Relaxed structures: Cu3Ag

One point defect at a time was put into Cu3Ag: Ag vacancy; Cu-on-Ag antisite; Cu vacancy. The perfect cell has 32 atoms. Its lattice was held, and the atoms relaxed.

A neutral Ag vacancy in Cu3Ag (Pm-3m), 32-atom cell, relaxed in r2SCAN (VASP):
{"group": "Pm-3m", "cell": {"a": 7.46}, "sites": [["Ag", "1b", 0.5, 0.5, 0.5], ["Ag", "3c", 0, 0.5, 0.5], ["Ag", "3d", 0, 0, 0.5], ["Cu", "12i", 0, 0.2428, 0.2428], ["Cu", "12j", 0.249, 0.249, 0.5]]}

A neutral Ag vacancy in Cu3Ag (Pm-3m), 32-atom cell, relaxed in PBEsol (Quantum ESPRESSO):
{"group": "Pm-3m", "cell": {"a": 7.405}, "sites": [["Ag", "1b", 0.5, 0.5, 0.5], ["Ag", "3c", 0, 0.5, 0.5], ["Ag", "3d", 0, 0, 0.5], ["Cu", "12i", 0, 0.2431, 0.2431], ["Cu", "12j", 0.2489, 0.2489, 0.5]]}

A neutral Cu-on-Ag antisite in Cu3Ag (Pm-3m), 32-atom cell, relaxed in r2SCAN (VASP):
{"group": "Pm-3m", "cell": {"a": 7.46}, "sites": [["Ag", "1b", 0.5, 0.5, 0.5], ["Ag", "3c", 0, 0.5, 0.5], ["Ag", "3d", 0, 0, 0.5], ["Cu", "1a", 0, 0, 0], ["Cu", "12i", 0, 0.2441, 0.2441], ["Cu", "12j", 0.2494, 0.2494, 0.5]]}

A neutral Cu-on-Ag antisite in Cu3Ag (Pm-3m), 32-atom cell, relaxed in PBEsol (Quantum ESPRESSO):
{"group": "Pm-3m", "cell": {"a": 7.405}, "sites": [["Ag", "1b", 0.5, 0.5, 0.5], ["Ag", "3c", 0, 0.5, 0.5], ["Ag", "3d", 0, 0, 0.5], ["Cu", "1a", 0, 0, 0], ["Cu", "12i", 0, 0.2447, 0.2447], ["Cu", "12j", 0.2494, 0.2494, 0.5]]}

A neutral Cu vacancy in Cu3Ag (Pm-3m), 32-atom cell, relaxed in r2SCAN (VASP):
{"group": "P4/mmm", "cell": {"a": 7.46, "c": 7.46}, "sites": [["Ag", "4j", 0.2383, 0.2383, 0], ["Ag", "4k", 0.2533, 0.2533, 0.5], ["Cu", "1b", 0, 0, 0.5], ["Cu", "1c", 0.5, 0.5, 0], ["Cu", "1d", 0.5, 0.5, 0.5], ["Cu", "2e", 0, 0.5, 0.5], ["Cu", "2f", 0, 0.5, 0], ["Cu", "8s", 0, 0.252, 0.2562], ["Cu", "8t", 0.2505, 0.5, 0.2435]]}

A neutral Cu vacancy in Cu3Ag (Pm-3m), 32-atom cell, relaxed in PBEsol (Quantum ESPRESSO):
{"group": "P4/mmm", "cell": {"a": 7.405, "c": 7.405}, "sites": [["Ag", "4j", 0.239, 0.239, 0], ["Ag", "4k", 0.2528, 0.2528, 0.5], ["Cu", "1b", 0, 0, 0.5], ["Cu", "1c", 0.5, 0.5, 0], ["Cu", "1d", 0.5, 0.5, 0.5], ["Cu", "2e", 0, 0.5, 0.5], ["Cu", "2f", 0, 0.5, 0], ["Cu", "8s", 0, 0.2514, 0.2552], ["Cu", "8t", 0.2505, 0.5, 0.2442]]}
